Relaxed structures: Mo2B

A uniaxial stress strained Mo2B along [001]. Positive strain is tensile. The atoms and the rest of the lattice relaxed, so that the only stress is the imposed one.

Mo2B (I4/mcm), -0.5% uniaxial strain along [001], relaxed in r2SCAN (VASP):
{"group": "I4/mcm", "cell": {"a": 5.552, "c": 4.733}, "sites": [["B", "4a", 0, 0, 0.25], ["Mo", "8h", 0.1696, 0.3304, 0.5]]}

Mo2B (I4/mcm), -0.5% uniaxial strain along [001], relaxed in PBEsol (VASP):
{"group": "I4/mcm", "cell": {"a": 5.515, "c": 4.71}, "sites": [["B", "4a", 0, 0, 0.25], ["Mo", "8h", 0.1692, 0.3308, 0.5]]}

Mo2B (I4/mcm), +0.5% uniaxial strain along [001], relaxed in r2SCAN (VASP):
{"group": "I4/mcm", "cell": {"a": 5.536, "c": 4.781}, "sites": [["B", "4a", 0, 0, 0.25], ["Mo", "8h", 0.1698, 0.3302, 0.5]]}

Mo2B (I4/mcm), +0.5% uniaxial strain along [001], relaxed in PBEsol (VASP):
{"group": "I4/mcm", "cell": {"a": 5.499, "c": 4.758}, "sites": [["B", "4a", 0, 0, 0.25], ["Mo", "8h", 0.1694, 0.3306, 0.5]]}

Mo2B (I4/mcm), +1% uniaxial strain along [001], relaxed in r2SCAN (VASP):
{"group": "I4/mcm", "cell": {"a": 5.527, "c": 4.805}, "sites": [["B", "4a", 0, 0, 0.25], ["Mo", "8h", 0.1699, 0.3301, 0.5]]}

Mo2B (I4/mcm), +1% uniaxial strain along [001], relaxed in PBEsol (VASP):
{"group": "I4/mcm", "cell": {"a": 5.49, "c": 4.781}, "sites": [["B", "4a", 0, 0, 0.25], ["Mo", "8h", 0.1696, 0.3304, 0.5]]}

Mo2B (I4/mcm), +1% uniaxial strain along [001], other dimensions held, relaxed in r2SCAN (VASP):
{"group": "I4/mcm", "cell": {"a": 5.544, "c": 4.805}, "sites": [["B", "4a", 0, 0, 0.25], ["Mo", "8h", 0.17, 0.33, 0.5]]}

Mo2B (I4/mcm), +1% uniaxial strain along [001], other dimensions held, relaxed in PBEsol (VASP):
{"group": "I4/mcm", "cell": {"a": 5.507, "c": 4.781}, "sites": [["B", "4a", 0, 0, 0.25], ["Mo", "8h", 0.1696, 0.3304, 0.5]]}
